Tetragonal Ni9GaGe2 from first principles

This crystal was modelled from Ni9GaGe2 (P4/mmm) by rearranging the Ga and Ge atoms into a pattern of space group I4/mmm.

Method
Structure relaxed by r2SCAN in the program VASP. Also run on that structure: N12 (VASP). Relaxed separately: PBEsol (VASP) and the machine-learned potential SevenNet-l3i5.

Computing times, on virtual CPUs of a shared Intel Xeon server
Method | k-points | One run
r2SCAN (VASP) | 6×6×6 | 21 min on 16 CPUs
PBEsol (VASP) | 6×6×6 | 7.7 min on 16 CPUs
N12 (VASP) | 6×6×6 | 9.2 min on 16 CPUs
SevenNet-l3i5 | n/a | 1.6 s on 1 CPU
One run is the wall time to compute the 24-atom cell from scratch, at fixed geometry with those k-points, plus any analysis of its bands, orbitals and charges, which differs between methods.

r2SCAN tends to overstate a metal's moments. N12 is a nonseparable gradient functional of the Minnesota family, fitted to molecules and solids. The density of states is a broadened average over interpolated bands, and can be 20% or more from the value at the Fermi level itself. The spins were started parallel, and another order may lie lower. The k-mesh alone can make changes of about 3% in the density of states, so its trend here is hardly resolved.

Properties
Formation energy (eV/atom): r2SCAN gives −0.271, PBEsol gives −0.341, SevenNet-l3i5 gives −0.294
Spin moment per atom (μB): r2SCAN gives 0.12, PBEsol gives 0.03, N12 gives 0.03
Volume per atom (Å³): r2SCAN gives 11.05, PBEsol gives 10.96, SevenNet-l3i5 gives 11.37
Bulk modulus (GPa): SevenNet-l3i5 gives 189
Density of states within 0.4 eV of E_F (states/eV per atom): r2SCAN gives 0.63, PBEsol gives 0.91, N12 gives 0.94

It has no band gap in r2SCAN, and the states at the Fermi level are mainly Ni d.

Stability
At 0 K, SevenNet-l3i5 finds no imaginary vibration at the zone centre.

Structure
data_Ni9GaGe2
_symmetry_space_group_name_H-M 'I4/mmm'
_symmetry_Int_Tables_number 139
_cell_length_a 5
_cell_length_b 5
_cell_length_c 21.219
_cell_angle_alpha 90
_cell_angle_beta 90
_cell_angle_gamma 90
loop_
_atom_site_label
_atom_site_fract_x
_atom_site_fract_y
_atom_site_fract_z
Ni1 0 0.5 0.1665
Ni2 0.2503 0.2503 0.0831
Ni3 0 0.5 0
Ni4 0.25 0.25 0.25
Ga1 0 0 0.1666
Ge1 0 0 0.3329
Ge2 0 0 0.5
Ge3 0 0 0